SnGeSTe (Pmc21)

SnGeSTe was modelled from SnGeSeTe (Pmc21; itself made from SnGeSe2 by substitution) by replacing Se by S.

rev-vdW-DF2: plane-wave DFT (VASP), gave the structure
HSE06@PBE: hybrid DFT (GPAW), at the rev-vdW-DF2 geometry
r2SCAN: meta-GGA DFT (VASP), at the rev-vdW-DF2 geometry

Computing times, on virtual CPUs of a shared server
Method | k-points | One run
rev-vdW-DF2 (VASP) | 6×6×2 | not given
r2SCAN (VASP) | 6×6×2 | not given
HSE06@PBE (GPAW) | 4×3×1 | 60 s on 2 CPUs
One run is the wall time to compute the 8-atom cell from scratch, at fixed geometry with those k-points, plus any analysis of its bands, orbitals and charges, which differs between methods.

The HSE06@PBE k-mesh misses a band edge, which was reached by a step of 0.47 eV along the rev-vdW-DF2 bands. Spin-orbit coupling is left out of the properties listed below, though the crystal holds Te. The formation energy's elemental references include the S8 molecule.

The crystal is orthorhombic (Pmc21). Its primitive cell in fractional coordinates:
a, b, c = 4.021, 4.913, 10.98 Å; α, β, γ = 90°, 90°, 90°
Ge 0 0.0217 0.5982
Ge 0 0.9783 0.0982
S 0.5 0.2617 0.1529
S 0.5 0.7383 0.6529
Sn 0.5 0.3247 0.3937
Sn 0.5 0.6753 0.8937
Te 0 0.2556 0.8552
Te 0 0.7444 0.3552

Sn has 1 S at 2.66 and 2 Te at 2.91 Å; Ge has 2 S at 2.52 and 2 Te at 3.00 to 3.05 Å.

Property | Method and value
Band gap (eV) | rev-vdW-DF2 gives 0.22, HSE06@PBE gives 0.58, r2SCAN gives 0.34
Formation energy (eV/atom) | rev-vdW-DF2 gives −0.256
Volume per atom (Å³) | rev-vdW-DF2 gives 27.12
Harmonic-mean electron mass (m_e) | r2SCAN gives 0.394
Harmonic-mean hole mass (m_e) | r2SCAN gives 0.19